Relaxed structures: Na2Li2PbSb2

Films of Na2Li2PbSb2 were cut with (0001) or (10-11) faces. Each has the bulk's composition, and bare surfaces. Indices refer to the conventional cell of the ordered crystal (R-3m). The in-plane lattice was held at the bulk's, and all atoms relaxed.

Na2Li2PbSb2 (R-3m), relaxed in PBEsol:
{"group": "R-3m", "cell": {"a": 4.92, "c": 25.317}, "sites": [["Li", "6c", 0, 0, 0.3816], ["Na", "6c", 0, 0, 0.1316], ["Pb", "3a", 0, 0, 0], ["Sb", "6c", 0, 0, 0.2598]]}

Na2Li2PbSb2 (R-3m), relaxed in r2SCAN:
{"group": "R-3m", "cell": {"a": 4.957, "c": 25.491}, "sites": [["Li", "6c", 0, 0, 0.3826], ["Na", "6c", 0, 0, 0.1313], ["Pb", "3a", 0, 0, 0], ["Sb", "6c", 0, 0, 0.2589]]}

The (0001) surface of Na2Li2PbSb2 (R-3m), 8.4 Å film, relaxed in HSE06:
7
Lattice="4.9428 0 0 -2.4714 4.2806 0 0 0 19.6636" pbc="T T F"
Na 2.471 1.427 6.54
Sb 0 0 7.921
Li 0 2.854 8.593
Pb 2.471 1.427 9.832
Li 0 0 11.071
Sb 0 2.854 11.742
Na 2.471 1.427 13.124

The (0001) surface of Na2Li2PbSb2 (R-3m), 8.4 Å film, relaxed in PBEsol:
7
Lattice="4.9198 0 0 -2.4599 4.2607 0 0 0 19.6636" pbc="T T F"
Na 2.46 1.42 6.561
Sb 0 0 7.941
Li 0 2.84 8.641
Pb 2.46 1.42 9.832
Li 0 0 11.023
Sb 0 2.84 11.722
Na 2.46 1.42 13.102

The (0001) surface of Na2Li2PbSb2 (R-3m), 8.4 Å film, relaxed in r2SCAN:
7
Lattice="4.9574 0 0 -2.4787 4.2933 0 0 0 19.6636" pbc="T T F"
Na 2.479 1.431 6.548
Sb 0 0 7.906
Li 0 2.862 8.605
Pb 2.479 1.431 9.832
Li 0 0 11.059
Sb 0 2.862 11.758
Na 2.479 1.431 13.115

The (10-11) surface of Na2Li2PbSb2 (R-3m), 8.4 Å film, relaxed in HSE06:
14
Lattice="8.972 0.0074 0 -1.3655 4.7505 0 0 0 20.409" pbc="T T F"
Li 6.497 4.439 7.037
Sb 1.463 0.42 7.146
Na 4.506 1.295 7.701
Pb 8.115 2.333 8.086
Na 2.026 3.154 8.728
Sb 4.939 3.991 9.258
Li 0.291 0.084 9.85
Li 5.943 1.708 10.559
Sb -0.07 2.551 11.151
Na 2.844 3.389 11.681
Pb 5.726 4.217 12.323
Na 1.729 0.497 12.708
Sb 4.772 1.372 13.263
Li 7.345 2.111 13.372

The (10-11) surface of Na2Li2PbSb2 (R-3m), 8.4 Å film, relaxed in PBEsol:
14
Lattice="8.9038 -0.0002 0 -1.3591 4.7284 0 0 0 20.409" pbc="T T F"
Li 6.429 4.407 6.994
Sb 1.447 0.416 7.173
Na 4.482 1.288 7.672
Pb 8.004 2.301 8.097
Na 1.987 3.131 8.734
Sb 4.907 3.97 9.24
Li 0.265 0.076 9.843
Li 5.92 1.702 10.566
Sb -0.08 2.537 11.169
Na 2.84 3.376 11.675
Pb 5.727 4.206 12.312
Na 1.704 0.49 12.737
Sb 4.739 1.362 13.236
Li 7.302 2.099 13.415

The (10-11) surface of Na2Li2PbSb2 (R-3m), 8.4 Å film, relaxed in r2SCAN:
14
Lattice="8.9652 -0.0021 0 -1.3695 4.7645 0 0 0 20.409" pbc="T T F"
Li 6.479 4.442 7.032
Sb 1.475 0.424 7.131
Na 4.523 1.3 7.688
Pb 8.11 2.331 8.054
Na 2.009 3.156 8.721
Sb 4.913 3.991 9.261
Li 0.271 0.078 9.842
Li 5.957 1.712 10.567
Sb -0.055 2.563 11.148
Na 2.85 3.398 11.688
Pb 5.714 4.222 12.355
Na 1.705 0.49 12.721
Sb 4.753 1.366 13.278
Li 7.344 2.111 13.377
